Relaxed structures: Ga4AlAs5

One point defect at a time was put into Ga4AlAs5: Ga-on-As antisite (site 1 of 5); As vacancy (site 3 of 5); As interstitial. The perfect cell has 30 atoms. Its lattice was held, and the atoms relaxed.

A neutral Ga-on-As antisite (site 1 of 5) in Ga4AlAs5 (Cm), 30-atom cell, relaxed in LDA (GPAW):
30
Lattice="-6.605 -5.9789 0.0021 6.605 -5.9789 -0.0021 -4.8063 0 8.4885" pbc="T T T"
Al 0.002 -3.975 0.018
Al 0.002 -0.011 0.018
As 2.418 -7.972 0.422
As -4.196 -5.992 0.411
As 2.409 -3.973 0.409
Ga -3.587 -7.972 1.725
Ga 2.998 -5.967 1.688
Ga -3.607 -3.998 1.69
As -1.174 -7.972 2.089
As -1.205 -3.977 2.137
As -1.205 -0.009 2.137
Ga -0.609 -9.957 3.383
Ga -0.609 -5.987 3.383
Ga -0.597 -1.993 3.442
Ga -4.806 -7.972 3.779
As 1.798 -5.974 3.814
As -4.806 -3.991 3.816
Ga -4.222 -9.949 5.096
Ga -4.222 -5.994 5.096
Ga -4.225 -1.993 5.105
As -1.81 -9.962 5.506
As -1.81 -5.982 5.506
As -1.831 -1.993 5.537
Ga -1.207 -7.972 6.778
Ga -7.799 -5.975 6.788
Ga -1.194 -3.989 6.786
As -5.4 -9.977 7.233
As -5.4 -5.967 7.233
As -5.415 -1.993 7.225
Al -4.782 -7.972 8.469

A neutral As vacancy (site 3 of 5) in Ga4AlAs5 (Cm), 30-atom cell, spin-polarized, relaxed in LDA (GPAW):
29
Lattice="-6.605 -5.9789 0.0021 6.605 -5.9789 -0.0021 -4.8063 0 8.4885" pbc="T T T"
As 2.425 -7.972 0.391
As -4.272 -6.009 0.395
As 2.333 -3.956 0.393
Ga -3.595 -7.972 1.684
Ga 2.94 -5.993 1.715
Ga -3.665 -3.972 1.718
As 5.378 -5.997 2.039
As -1.227 -3.968 2.041
As -1.178 -7.972 2.118
Ga -0.572 -9.991 3.382
Ga -0.572 -5.953 3.382
Ga -0.665 -1.993 3.375
As -4.831 -7.972 3.802
As 1.821 -6.012 3.902
As -4.784 -3.953 3.904
Ga -4.181 -9.934 5.096
Ga -4.181 -6.01 5.096
Ga -4.317 -1.993 5.403
As -1.74 -9.914 5.539
As -1.74 -6.03 5.539
As -1.838 -1.993 5.524
Ga -7.808 -5.974 6.774
Ga -1.203 -3.991 6.772
Ga -0.863 -7.972 6.889
As -5.399 -10.022 7.215
As -5.399 -5.922 7.215
Al -4.882 -3.783 8.345
Al -4.882 -0.203 8.345
Al -4.793 -7.972 8.478
